Relaxed structures: B2AsSb

A uniaxial stress strained B2AsSb along [0001]. Positive strain is tensile. Indices refer to the conventional cell of the ordered crystal (R3m). On the cubic axes of the simpler crystal in which As and Sb aren't told apart, [0001] is of the type <111>. The atoms and the rest of the lattice relaxed, so that the only stress is the imposed one.

B2AsSb (R3m), relaxed in PBEsol (Quantum ESPRESSO):
{"group": "R3m", "cell": {"a": 3.54, "c": 17.373}, "sites": [["As", "3a", 0, 0, 0.9989], ["B", "3a", 0, 0, 0.3699], ["B", "3a", 0, 0, 0.8807], ["Sb", "3a", 0, 0, 0.5005]]}

B2AsSb (R3m), relaxed in RPBE (VASP):
{"group": "R3m", "cell": {"a": 3.601, "c": 17.662}, "sites": [["As", "3a", 0, 0, 0.0013], ["B", "3a", 0, 0, 0.1194], ["B", "3a", 0, 0, 0.63], ["Sb", "3a", 0, 0, 0.4993]]}

B2AsSb (R3m), -0.75% uniaxial strain along [0001], relaxed in PBEsol (Quantum ESPRESSO):
{"group": "R3m", "cell": {"a": 3.543, "c": 17.242}, "sites": [["As", "3a", 0, 0, 0.999], ["B", "3a", 0, 0, 0.3698], ["B", "3a", 0, 0, 0.8805], ["Sb", "3a", 0, 0, 0.5007]]}

B2AsSb (R3m), -0.75% uniaxial strain along [0001], relaxed in RPBE (VASP):
{"group": "R3m", "cell": {"a": 3.604, "c": 17.53}, "sites": [["As", "3a", 0, 0, 0.9989], ["B", "3a", 0, 0, 0.3699], ["B", "3a", 0, 0, 0.8804], ["Sb", "3a", 0, 0, 0.5008]]}

B2AsSb (R3m), +0.75% uniaxial strain along [0001], relaxed in PBEsol (Quantum ESPRESSO):
{"group": "R3m", "cell": {"a": 3.537, "c": 17.503}, "sites": [["As", "3a", 0, 0, 0.0013], ["B", "3a", 0, 0, 0.1191], ["B", "3a", 0, 0, 0.6301], ["Sb", "3a", 0, 0, 0.4996]]}

B2AsSb (R3m), +0.75% uniaxial strain along [0001], relaxed in RPBE (VASP):
{"group": "R3m", "cell": {"a": 3.598, "c": 17.795}, "sites": [["As", "3a", 0, 0, 0.0014], ["B", "3a", 0, 0, 0.1192], ["B", "3a", 0, 0, 0.63], ["Sb", "3a", 0, 0, 0.4994]]}

B2AsSb (R3m), +1.5% uniaxial strain along [0001], relaxed in RPBE (VASP):
{"group": "R3m", "cell": {"a": 3.596, "c": 17.927}, "sites": [["As", "3a", 0, 0, 0.9985], ["B", "3a", 0, 0, 0.3701], ["B", "3a", 0, 0, 0.8809], ["Sb", "3a", 0, 0, 0.5005]]}

B2AsSb (R3m), +1.5% uniaxial strain along [0001], other dimensions held, relaxed in PBEsol (Quantum ESPRESSO):
{"group": "R3m", "cell": {"a": 3.54, "c": 17.633}, "sites": [["As", "3a", 0, 0, 0.9986], ["B", "3a", 0, 0, 0.37], ["B", "3a", 0, 0, 0.881], ["Sb", "3a", 0, 0, 0.5004]]}

B2AsSb (R3m), +1.5% uniaxial strain along [0001], other dimensions held, relaxed in RPBE (VASP):
{"group": "R3m", "cell": {"a": 3.601, "c": 17.927}, "sites": [["As", "3a", 0, 0, 0.9985], ["B", "3a", 0, 0, 0.3701], ["B", "3a", 0, 0, 0.8809], ["Sb", "3a", 0, 0, 0.5006]]}
